Crystal record: Cu2P2Se7 (C2/m)

Cu2P2Se7 was derived from Cu2P2O7 (C2/m) by replacing O by Se.

How was it computed?
The geometry is from PBEsol (Quantum ESPRESSO, 45 Ry cutoff) under symmetry constraints. Values from the machine-learned potential MACE-MPA-0 follow a separate relaxation.

Computing times, on virtual CPUs of a shared server
Method | k-points | One run
PBEsol (Quantum ESPRESSO) | 5×5×5 | 4.5 min on 8 CPUs
MACE-MPA-0 | n/a | under 1 s on 1 CPU
One run is the wall time to compute the 11-atom cell from scratch, at fixed geometry with those k-points, plus any analysis of its bands, orbitals and charges, which differs between methods.

An atom moved by 0.9 Å as the cell relaxed, so its bonds may not be those that it was built with. The cell's proportions changed by 34% as it relaxed. A machine-learned potential finds that this structure, once disturbed, distorts and gains at least 101 meV per atom. The density of states is a broadened average over interpolated bands, and can be 20% or more from the value at the Fermi level itself. The formation energy's elemental references include orthorhombic P.

Where are the atoms?
The crystal is monoclinic (C2/m). Its primitive cell in POSCAR format:
Cu2P2Se7
1.0
4.979 -4.5675 -0.4401
4.979 4.5675 -0.4401
-2.7258 0 5.7616
Se P Cu
7 2 2
Direct
0 0 0
0.0446 0.4343 0.7262
0.5657 0.9554 0.2738
0.9554 0.5657 0.2738
0.4343 0.0446 0.7262
0.4675 0.4675 0.2239
0.5325 0.5325 0.7761
0.2108 0.2108 0.9172
0.7892 0.7892 0.0828
0.6926 0.3074 0.5
0.3074 0.6926 0.5

What does the calculation predict?
Property | PBEsol | MACE-MPA-0
Formation energy (eV/atom) | 0.099 | 0.051
Volume per atom (Å³) | 22.83 | 24.97
Density of states within 0.4 eV of E_F (states/eV per atom) | 0.66 | n/a

It has no band gap in PBEsol, and the states at the Fermi level are mainly Se p. Local-orbital PBEsol in the program SIESTA has no result, as it relaxes the crystal to another structure.

What is known of its stability?
At 0 K, MACE-MPA-0 finds it unstable, with imaginary vibration at the zone centre (down to 121i cm⁻¹). In PBEsol it is unstable against its elements.